Relaxed structures: PdCu3

Films of PdCu3 with (111) faces were cut to different thicknesses. Each has the bulk's composition, and bare surfaces. The in-plane lattice was held at the bulk's, and all atoms relaxed.

The (111) surface of PdCu3 (Pm-3m), 4.3 Å film, relaxed in PBE (Quantum ESPRESSO):
8
Lattice="5.2541 0 0 -2.627 4.5502 0 0 0 15.1486" pbc="T T F"
Cu 0 1.491 6.527
Pd 2.627 1.517 6.522
Cu -1.336 3.805 6.527
Cu 1.336 3.805 6.527
Cu 1.292 0.746 8.622
Cu 3.963 0.746 8.622
Pd 0 3.033 8.627
Cu 2.627 3.059 8.622

The (111) surface of PdCu3 (Pm-3m), 6.4 Å film, relaxed in PBE (Quantum ESPRESSO):
12
Lattice="5.2541 0 0 -2.627 4.5502 0 0 0 17.2971" pbc="T T F"
Cu 0 1.487 6.538
Pd 2.627 1.517 6.503
Cu -1.34 3.807 6.538
Cu 1.34 3.807 6.538
Cu 1.314 0.758 8.649
Cu 3.941 0.758 8.649
Pd 0 3.033 8.649
Cu 2.627 3.033 8.649
Pd 0 0 10.794
Cu 2.627 0.03 10.759
Cu 1.34 2.26 10.759
Cu 3.914 2.26 10.759

The (111) surface of PdCu3 (Pm-3m), 8.6 Å film, relaxed in PBE (Quantum ESPRESSO):
16
Lattice="5.2541 0 0 -2.627 4.5502 0 0 0 19.4456" pbc="T T F"
Cu 0 1.49 6.537
Pd 2.627 1.517 6.497
Cu -1.336 3.805 6.537
Cu 1.336 3.805 6.537
Cu 1.319 0.762 8.646
Cu 3.935 0.762 8.646
Cu 2.627 3.027 8.646
Pd 0 3.033 8.661
Pd 0 0 10.785
Cu 2.627 0.007 10.799
Cu 1.319 2.272 10.799
Cu 3.935 2.272 10.799
Cu 0 1.543 12.909
Pd 2.627 1.517 12.949
Cu -1.291 3.779 12.909
Cu 1.291 3.779 12.909
